Relaxed structures: VMnFeGa

A uniaxial stress strained VMnFeGa along [111]. Positive strain is tensile. The atoms and the rest of the lattice relaxed, so that the only stress is the imposed one.

VMnFeGa (F-43m), spin-polarized, relaxed in PBEsol (VASP):
{"group": "F-43m", "cell": {"a": 5.686}, "sites": [["Fe", "4d", 0.25, 0.25, 0.75], ["Ga", "4b", 0, 0, 0.5], ["Mn", "4c", 0.25, 0.25, 0.25], ["V", "4a", 0, 0, 0]]}

VMnFeGa (F-43m), spin-polarized, relaxed in rVV10 (our DFT code):
{"group": "F-43m", "cell": {"a": 5.784}, "sites": [["Fe", "4c", 0.25, 0.25, 0.25], ["Ga", "4b", 0, 0, 0.5], ["Mn", "4d", 0.25, 0.25, 0.75], ["V", "4a", 0, 0, 0]]}

VMnFeGa (F-43m), +1.2% uniaxial strain along [111], spin-polarized, relaxed in PBEsol (VASP):
{"group": "R3m", "cell": {"a": 4.009, "c": 9.966}, "sites": [["Fe", "3a", 0, 0, 0.7496], ["Ga", "3a", 0, 0, 0.4999], ["Mn", "3a", 0, 0, 0.2506], ["V", "3a", 0, 0, 0]]}

VMnFeGa (F-43m), +1.2% uniaxial strain along [111], spin-polarized, relaxed in rVV10 (our DFT code):
{"group": "R3m", "cell": {"a": 4.078, "c": 10.138}, "sites": [["Fe", "3a", 0, 0, 0.7496], ["Ga", "3a", 0, 0, 0.4999], ["Mn", "3a", 0, 0, 0.2505], ["V", "3a", 0, 0, 0]]}

VMnFeGa (F-43m), +1.2% uniaxial strain along [111], spin-polarized, relaxed in r2SCAN (our DFT code) (doubtful):
{"group": "R3m", "cell": {"a": 4.213, "c": 10.465}, "sites": [["Fe", "3a", 0, 0, 0.7493], ["Ga", "3a", 0, 0, 0.4996], ["Mn", "3a", 0, 0, 0.2504], ["V", "3a", 0, 0, 0.0007]]}

VMnFeGa (F-43m), +2.4% uniaxial strain along [111], spin-polarized, relaxed in PBEsol (VASP):
{"group": "R3m", "cell": {"a": 3.997, "c": 10.085}, "sites": [["Fe", "3a", 0, 0, 0.7491], ["Ga", "3a", 0, 0, 0.4997], ["Mn", "3a", 0, 0, 0.2511], ["V", "3a", 0, 0, 0]]}

VMnFeGa (F-43m), +2.4% uniaxial strain along [111], spin-polarized, relaxed in rVV10 (our DFT code):
{"group": "R3m", "cell": {"a": 4.067, "c": 10.258}, "sites": [["Fe", "3a", 0, 0, 0.2507], ["Ga", "3a", 0, 0, 0.5003], ["Mn", "3a", 0, 0, 0.749], ["V", "3a", 0, 0, 0]]}

VMnFeGa (F-43m), +2.4% uniaxial strain along [111], spin-polarized, relaxed in r2SCAN (our DFT code) (doubtful):
{"group": "R3m", "cell": {"a": 4.204, "c": 10.589}, "sites": [["Fe", "3a", 0, 0, 0.2516], ["Ga", "3a", 0, 0, 0.5008], ["Mn", "3a", 0, 0, 0.7492], ["V", "3a", 0, 0, 0.9984]]}

VMnFeGa (F-43m), +3.6% uniaxial strain along [111], spin-polarized, relaxed in PBEsol (VASP):
{"group": "R3m", "cell": {"a": 3.986, "c": 10.203}, "sites": [["Fe", "3a", 0, 0, 0.7487], ["Ga", "3a", 0, 0, 0.4996], ["Mn", "3a", 0, 0, 0.2516], ["V", "3a", 0, 0, 0.0001]]}

VMnFeGa (F-43m), +3.6% uniaxial strain along [111], spin-polarized, relaxed in rVV10 (our DFT code):
{"group": "R3m", "cell": {"a": 4.056, "c": 10.379}, "sites": [["Fe", "3a", 0, 0, 0.251], ["Ga", "3a", 0, 0, 0.5004], ["Mn", "3a", 0, 0, 0.7486], ["V", "3a", 0, 0, 0]]}

VMnFeGa (F-43m), +3.6% uniaxial strain along [111], spin-polarized, relaxed in r2SCAN (our DFT code) (doubtful):
{"group": "R3m", "cell": {"a": 4.195, "c": 10.713}, "sites": [["Fe", "3a", 0, 0, 0.2524], ["Ga", "3a", 0, 0, 0.5013], ["Mn", "3a", 0, 0, 0.7488], ["V", "3a", 0, 0, 0.9974]]}

VMnFeGa (F-43m), +3.6% uniaxial strain along [111], other dimensions held, spin-polarized, relaxed in PBEsol (VASP):
{"group": "R3m", "cell": {"a": 4.021, "c": 10.203}, "sites": [["Fe", "3a", 0, 0, 0.7489], ["Ga", "3a", 0, 0, 0.4997], ["Mn", "3a", 0, 0, 0.2513], ["V", "3a", 0, 0, 0]]}

VMnFeGa (F-43m), +3.6% uniaxial strain along [111], other dimensions held, spin-polarized, relaxed in rVV10 (our DFT code):
{"group": "R3m", "cell": {"a": 4.09, "c": 10.379}, "sites": [["Fe", "3a", 0, 0, 0.2509], ["Ga", "3a", 0, 0, 0.5003], ["Mn", "3a", 0, 0, 0.7488], ["V", "3a", 0, 0, 0]]}

VMnFeGa (F-43m), +3.6% uniaxial strain along [111], other dimensions held, spin-polarized, relaxed in r2SCAN (our DFT code) (doubtful):
{"group": "R3m", "cell": {"a": 4.221, "c": 10.713}, "sites": [["Fe", "3a", 0, 0, 0.7478], ["Ga", "3a", 0, 0, 0.4988], ["Mn", "3a", 0, 0, 0.251], ["V", "3a", 0, 0, 0.0023]]}
